Relaxed structures: La2LuScGa4

In La2LuScGa4, every Lu atom was replaced by Y, Zr or Hf. Each began in the structure of La2LuScGa4, and the atoms and the lattice relaxed within its symmetry.

La2LuScGa4 (P4/mmm), relaxed in PBEsol (VASP):
{"group": "P4/mmm", "cell": {"a": 4.997, "c": 7.126}, "sites": [["Ga", "4i", 0, 0.5, 0.2863], ["La", "1a", 0, 0, 0], ["La", "1c", 0.5, 0.5, 0], ["Lu", "1b", 0, 0, 0.5], ["Sc", "1d", 0.5, 0.5, 0.5]]}

La2YScGa4 (P4/mmm), relaxed in PBEsol (VASP):
{"group": "P4/mmm", "cell": {"a": 5.035, "c": 7.161}, "sites": [["Ga", "4i", 0, 0.5, 0.282], ["La", "1a", 0, 0, 0], ["La", "1c", 0.5, 0.5, 0], ["Sc", "1d", 0.5, 0.5, 0.5], ["Y", "1b", 0, 0, 0.5]]}

La2ZrScGa4 (P4/mmm), unstable to distortion according to a learned potential, relaxed in PBEsol (VASP):
{"group": "P4/mmm", "cell": {"a": 5.003, "c": 6.913}, "sites": [["Ga", "4i", 0, 0.5, 0.2938], ["La", "1a", 0, 0, 0], ["La", "1c", 0.5, 0.5, 0], ["Sc", "1d", 0.5, 0.5, 0.5], ["Zr", "1b", 0, 0, 0.5]]}

La2HfScGa4 (P4/mmm), unstable to distortion according to a learned potential, relaxed in PBEsol (VASP):
{"group": "P4/mmm", "cell": {"a": 4.969, "c": 6.946}, "sites": [["Ga", "4i", 0, 0.5, 0.2944], ["Hf", "1b", 0, 0, 0.5], ["La", "1a", 0, 0, 0], ["La", "1c", 0.5, 0.5, 0], ["Sc", "1d", 0.5, 0.5, 0.5]]}
